Relaxed structures: Mg2SnSiAs4

Films of Mg2SnSiAs4 with (100) faces were cut to different thicknesses. Each has the bulk's composition, and bare surfaces. The in-plane lattice was held at the bulk's, and all atoms relaxed.

The (100) surface of Mg2SnSiAs4 (I-4), 6.0 Å film, relaxed in HSE06:
16
Lattice="5.998 0 0 0 11.3398 0 0 0 18.7792" pbc="T T F"
As 3.929 3.497 6.404
As 1.895 1.977 6.659
Sn 3.61 11.299 7.643
Si 5.834 2.984 7.906
Mg 3.091 5.421 7.9
As 0.937 4.709 9.099
Mg 2.431 2.52 9.242
As 4.177 7.282 9.255
As 4.82 1.612 9.524
Mg 0.568 8.189 9.537
As 2.062 10.379 9.68
Si 3.163 8.654 10.874
Mg 5.906 11.091 10.879
Sn 5.387 5.63 11.136
As 1.104 7.647 12.12
As 5.068 9.167 12.375

The (100) surface of Mg2SnSiAs4 (I-4), 6.0 Å film, relaxed in PBEsol:
16
Lattice="5.9964 0 0 0 11.2876 0 0 0 18.7792" pbc="T T F"
As 3.927 3.552 6.377
As 1.897 2.078 6.688
Sn 3.677 0.099 7.574
Si 5.79 3.068 7.917
Mg 3.227 5.238 8.188
As 4.24 7.367 9.206
As 0.943 4.693 9.253
Mg 2.099 2.125 9.423
Mg 0.899 7.768 9.356
As 2.055 10.337 9.526
As 4.755 1.723 9.573
Mg 5.768 10.882 10.591
Si 3.205 8.712 10.862
Sn 5.317 5.743 11.206
As 1.101 7.722 12.092
As 5.068 9.196 12.403

The (100) surface of Mg2SnSiAs4 (I-4), 6.0 Å film, relaxed in r2SCAN:
16
Lattice="5.9939 0 0 0 11.346 0 0 0 18.7792" pbc="T T F"
As 3.944 3.557 6.388
As 1.907 2.051 6.664
Sn 3.629 0.011 7.582
Si 5.805 3.047 7.925
Mg 3.136 5.365 8.022
As 0.961 4.694 9.208
Mg 2.266 2.318 9.333
As 4.208 7.322 9.251
Mg 0.731 7.991 9.446
As 4.783 1.649 9.528
As 2.036 10.367 9.572
Mg 5.855 11.038 10.757
Si 3.185 8.72 10.854
Sn 5.362 5.684 11.197
As 1.09 7.724 12.115
As 5.046 9.23 12.391

The (100) surface of Mg2SnSiAs4 (I-4), 9.0 Å film, relaxed in HSE06:
24
Lattice="5.998 0 0 0 11.3398 0 0 0 21.7774" pbc="T T F"
As 4.169 3.389 6.376
As 2.061 1.933 6.529
Sn 3.394 11.26 7.794
Si 0 2.752 7.936
Mg 3.331 5.174 8.036
Mg 5.484 9.272 8.305
As 1.283 4.288 9.246
As 4.708 1.484 9.432
As 4.33 7.212 9.407
As 1.721 9.885 9.451
Mg 2.999 2.867 10.889
Sn 0 5.835 10.889
Si 2.999 8.49 10.889
Mg 0 11.256 10.889
As 1.291 1.484 12.346
As 4.277 9.885 12.326
As 1.668 7.212 12.37
As 4.715 4.288 12.532
Mg 0.514 9.272 13.472
Mg 2.667 5.174 13.742
Si 0 2.752 13.842
Sn 2.604 11.26 13.983
As 3.937 1.933 15.248
As 1.829 3.389 15.402

The (100) surface of Mg2SnSiAs4 (I-4), 9.0 Å film, relaxed in PBEsol:
24
Lattice="5.9964 0 0 0 11.2876 0 0 0 21.7774" pbc="T T F"
As 4.14 3.379 6.359
As 2.03 1.966 6.506
Sn 3.343 11.19 7.718
Si 5.975 2.749 7.916
Mg 3.327 5.135 8.059
Mg 5.461 9.286 8.36
As 1.285 4.227 9.27
As 4.689 1.431 9.376
As 4.325 7.186 9.395
As 1.726 9.863 9.466
Mg 2.998 2.789 10.889
Sn 0 5.809 10.889
Si 2.998 8.45 10.889
Mg 0 11.225 10.889
As 4.271 9.863 12.311
As 1.307 1.431 12.402
As 1.671 7.186 12.382
As 4.711 4.227 12.507
Mg 0.536 9.286 13.417
Mg 2.669 5.135 13.718
Si 0.022 2.749 13.861
Sn 2.653 11.19 14.06
As 3.966 1.966 15.271
As 1.856 3.379 15.419

The (100) surface of Mg2SnSiAs4 (I-4), 9.0 Å film, relaxed in r2SCAN:
24
Lattice="5.9939 0 0 0 11.346 0 0 0 21.7774" pbc="T T F"
As 4.158 3.404 6.372
As 2.048 1.947 6.515
Sn 3.382 11.255 7.763
Si 5.98 2.76 7.936
Mg 3.319 5.184 8.036
Mg 5.48 9.277 8.313
As 1.287 4.278 9.254
As 4.695 1.468 9.418
As 4.322 7.218 9.4
As 1.713 9.894 9.454
Mg 2.997 2.845 10.889
Sn 0 5.836 10.889
Si 2.997 8.499 10.889
Mg 0 11.274 10.889
As 4.28 9.894 12.323
As 1.299 1.468 12.36
As 1.672 7.218 12.377
As 4.707 4.278 12.524
Mg 0.514 9.277 13.465
Mg 2.675 5.184 13.741
Si 0.014 2.76 13.841
Sn 2.612 11.255 14.014
As 3.946 1.947 15.262
As 1.836 3.404 15.406

The (100) surface of Mg2SnSiAs4 (I-4), 12.0 Å film, relaxed in HSE06:
32
Lattice="5.998 0 0 0 11.3398 0 0 0 24.7755" pbc="T T F"
As 4.206 3.386 6.427
As 2.105 1.93 6.535
Sn 3.427 11.225 7.717
Si 0.037 2.695 7.952
Mg 3.309 5.206 8.022
Mg 5.481 9.314 8.47
As 1.275 4.264 9.234
As 4.812 1.341 9.434
As 4.284 7.2 9.441
As 1.744 10.035 9.468
Mg 3.042 2.801 10.722
Sn 5.946 5.743 10.906
Si 2.912 8.547 10.851
Mg 0.151 11.302 11.107
As 1.511 7.302 12.256
As 4.392 9.768 12.297
As 1.488 1.632 12.52
As 4.605 4.098 12.478
Mg 2.848 5.632 13.668
Sn 3.051 0.073 13.87
Si 0.087 2.877 13.924
Mg 5.955 8.471 14.054
As 4.713 1.53 15.335
As 1.255 4.365 15.308
As 4.185 7.011 15.341
As 1.724 9.934 15.542
Mg 3.516 3.644 16.305
Si 2.962 8.365 16.823
Mg 5.688 10.876 16.754
Sn 5.57 5.555 17.058
As 0.894 7.599 18.24
As 4.791 9.056 18.349

The (100) surface of Mg2SnSiAs4 (I-4), 12.0 Å film, relaxed in PBEsol:
32
Lattice="5.9964 0 0 0 11.2876 0 0 0 24.7755" pbc="T T F"
As 2.048 2.007 6.53
As 4.176 3.384 6.498
Sn 3.291 11.09 7.508
Si 0.029 2.644 7.969
Mg 3.277 5.222 8.067
Mg 5.43 9.508 8.802
As 4.838 1.087 9.31
As 1.273 4.19 9.273
As 4.296 7.213 9.437
As 1.815 10.124 9.575
Mg 3.077 2.622 10.573
Sn 5.931 5.71 10.917
Si 2.933 8.533 10.873
Mg 0.155 11.276 11.259
As 1.461 7.343 12.256
As 4.545 3.99 12.389
As 4.449 9.634 12.387
As 1.537 1.699 12.52
Mg 2.843 5.632 13.517
Sn 3.064 0.067 13.858
Si 0.065 2.89 13.902
Mg 5.917 8.266 14.203
As 1.183 4.48 15.2
As 4.699 1.57 15.339
As 4.156 6.731 15.465
As 1.725 9.834 15.503
Mg 3.564 3.864 15.974
Mg 5.717 10.866 16.709
Si 2.969 8.288 16.806
Sn 5.704 5.446 17.267
As 0.95 7.65 18.246
As 4.819 9.028 18.278

The (100) surface of Mg2SnSiAs4 (I-4), 12.0 Å film, relaxed in r2SCAN:
32
Lattice="5.9939 0 0 0 11.346 0 0 0 24.7755" pbc="T T F"
As 4.195 3.4 6.428
As 2.091 1.941 6.523
Sn 3.412 11.221 7.691
Si 0.022 2.699 7.955
Mg 3.296 5.219 8.023
Mg 5.473 9.33 8.483
As 1.279 4.255 9.239
As 4.799 1.323 9.425
As 4.28 7.207 9.432
As 1.741 10.039 9.471
Mg 3.043 2.79 10.727
Sn 5.944 5.745 10.905
Si 2.914 8.553 10.852
Mg 0.15 11.311 11.105
As 1.516 7.307 12.259
As 4.399 9.772 12.299
As 1.481 1.634 12.517
As 4.592 4.099 12.477
Mg 2.847 5.638 13.671
Sn 3.047 0.072 13.871
Si 0.083 2.88 13.924
Mg 5.948 8.463 14.048
As 4.71 1.534 15.343
As 1.256 4.366 15.305
As 4.192 6.996 15.351
As 1.718 9.928 15.537
Mg 3.518 3.657 16.292
Si 2.975 8.372 16.82
Mg 5.695 10.892 16.753
Sn 5.579 5.548 17.085
As 0.906 7.614 18.252
As 4.796 9.073 18.348

The (100) surface of Mg2SnSiAs4 (I-4), 15.0 Å film, relaxed in HSE06:
40
Lattice="5.998 0 0 0 11.3398 0 0 0 27.7737" pbc="T T F"
As 4.197 3.348 6.399
As 2.093 1.89 6.54
Sn 3.429 11.242 7.786
Si 0.017 2.686 7.948
Mg 3.339 5.158 8.027
Mg 5.478 9.285 8.382
As 1.278 4.249 9.217
As 4.31 7.191 9.406
As 4.77 1.409 9.48
As 1.712 9.992 9.452
Mg 2.99 2.834 10.813
Si 2.912 8.509 10.821
Sn 5.98 5.753 10.876
Mg 0.119 11.3 11.066
As 4.345 9.775 12.247
As 1.598 7.222 12.266
As 1.415 1.588 12.549
As 4.59 4.218 12.475
Sn 2.999 0.007 13.887
Si 0 2.925 13.887
Mg 2.999 5.713 13.887
Mg 0 8.524 13.887
As 4.583 1.588 15.225
As 1.408 4.218 15.298
As 4.4 7.222 15.508
As 1.653 9.775 15.526
Mg 5.879 11.3 16.708
Sn 0.018 5.753 16.897
Mg 3.008 2.834 16.961
Si 3.086 8.509 16.953
As 1.228 1.409 18.294
As 4.286 9.992 18.321
As 1.688 7.191 18.367
As 4.72 4.249 18.557
Mg 0.52 9.285 19.392
Mg 2.659 5.158 19.747
Si 5.981 2.686 19.825
Sn 2.569 11.242 19.988
As 3.905 1.89 21.233
As 1.801 3.348 21.375

The (100) surface of Mg2SnSiAs4 (I-4), 15.0 Å film, relaxed in PBEsol:
40
Lattice="5.9964 0 0 0 11.2876 0 0 0 27.7737" pbc="T T F"
As 4.139 3.365 6.429
As 2.007 1.979 6.497
Sn 3.25 11.111 7.557
Si 5.98 2.655 7.929
Mg 3.289 5.178 8.054
Mg 5.38 9.499 8.691
As 4.765 1.171 9.319
As 1.275 4.153 9.253
As 4.322 7.201 9.391
As 1.742 10.034 9.552
Mg 3.057 2.682 10.724
Si 2.913 8.458 10.837
Sn 5.979 5.726 10.868
Mg 0.12 0.018 11.165
As 1.607 7.167 12.29
As 4.363 9.708 12.26
As 4.572 4.155 12.421
As 1.451 1.64 12.567
Si 0 2.95 13.887
Mg 2.998 5.618 13.887
Mg 0 8.457 13.887
Sn 2.998 11.282 13.887
As 4.546 1.64 15.207
As 1.425 4.155 15.353
As 4.389 7.167 15.484
As 1.634 9.708 15.514
Mg 5.876 0.018 16.608
Sn 0.017 5.726 16.906
Si 3.083 8.458 16.936
Mg 2.939 2.682 17.05
As 4.254 10.034 18.222
As 1.675 7.201 18.382
As 1.231 1.171 18.455
As 4.722 4.153 18.521
Mg 0.616 9.499 19.083
Mg 2.708 5.178 19.72
Si 0.017 2.655 19.844
Sn 2.747 11.111 20.216
As 3.989 1.979 21.276
As 1.857 3.365 21.345

The (100) surface of Mg2SnSiAs4 (I-4), 15.0 Å film, relaxed in r2SCAN:
40
Lattice="5.9939 0 0 0 11.346 0 0 0 27.7737" pbc="T T F"
As 4.189 3.361 6.398
As 2.082 1.899 6.53
Sn 3.421 11.239 7.763
Si 0.004 2.692 7.953
Mg 3.329 5.168 8.026
Mg 5.472 9.29 8.392
As 1.282 4.243 9.222
As 4.303 7.194 9.401
As 4.756 1.398 9.475
As 1.708 9.995 9.454
Mg 2.992 2.829 10.819
Si 2.912 8.515 10.823
Sn 5.98 5.756 10.878
Mg 0.119 11.311 11.062
As 4.352 9.78 12.246
As 1.602 7.229 12.272
As 1.411 1.59 12.545
As 4.583 4.218 12.477
Sn 2.997 0.006 13.887
Si 0 2.927 13.887
Mg 2.997 5.714 13.887
Mg 0 8.527 13.887
As 4.583 1.59 15.228
As 1.411 4.218 15.297
As 4.392 7.229 15.501
As 1.642 9.78 15.528
Mg 5.875 11.311 16.712
Sn 0.014 5.756 16.896
Mg 3.002 2.829 16.955
Si 3.082 8.515 16.95
As 1.237 1.398 18.299
As 4.286 9.995 18.32
As 1.69 7.194 18.372
As 4.712 4.243 18.551
Mg 0.521 9.29 19.381
Mg 2.665 5.168 19.748
Si 5.99 2.692 19.821
Sn 2.573 11.239 20.01
As 3.912 1.899 21.243
As 1.805 3.361 21.376
